Relaxed structures: Tl3VSe4

In Tl3VSe4, every Tl atom was replaced by Na, Cu or Ag. Each began in the structure of Tl3VSe4, and the atoms and the lattice relaxed within its symmetry.

Tl3VSe4 (I-43m), relaxed in r2SCAN (VASP):
{"group": "I-43m", "cell": {"a": 7.824}, "sites": [["Se", "8c", 0.1684, 0.1684, 0.8316], ["Tl", "6b", 0, 0, 0.5], ["V", "2a", 0, 0, 0]]}

Na3VSe4 (I-43m), relaxed in PBEsol (VASP):
{"group": "I-43m", "cell": {"a": 7.253}, "sites": [["Na", "6b", 0, 0, 0.5], ["Se", "8c", 0.1823, 0.1823, 0.8177], ["V", "2a", 0, 0, 0]]}

Cu3VSe4 (I-43m), unstable to distortion according to a learned potential, relaxed in r2SCAN (VASP) (doubtful):
{"group": "I-43m", "cell": {"a": 6.605}, "sites": [["Cu", "6b", 0, 0, 0.5], ["Se", "8c", 0.2009, 0.2009, 0.7991], ["V", "2a", 0, 0, 0]]}

Cu3VSe4 (I-43m), unstable to distortion according to a learned potential, relaxed in PBEsol (VASP):
{"group": "I-43m", "cell": {"a": 6.446}, "sites": [["Cu", "6b", 0, 0, 0.5], ["Se", "8c", 0.2072, 0.2072, 0.7928], ["V", "2a", 0, 0, 0]]}

Ag3VSe4 (I-43m), unstable to distortion according to a learned potential, relaxed in PBEsol (VASP):
{"group": "I-43m", "cell": {"a": 6.805}, "sites": [["Ag", "6b", 0, 0, 0.5], ["Se", "8c", 0.197, 0.197, 0.803], ["V", "2a", 0, 0, 0]]}
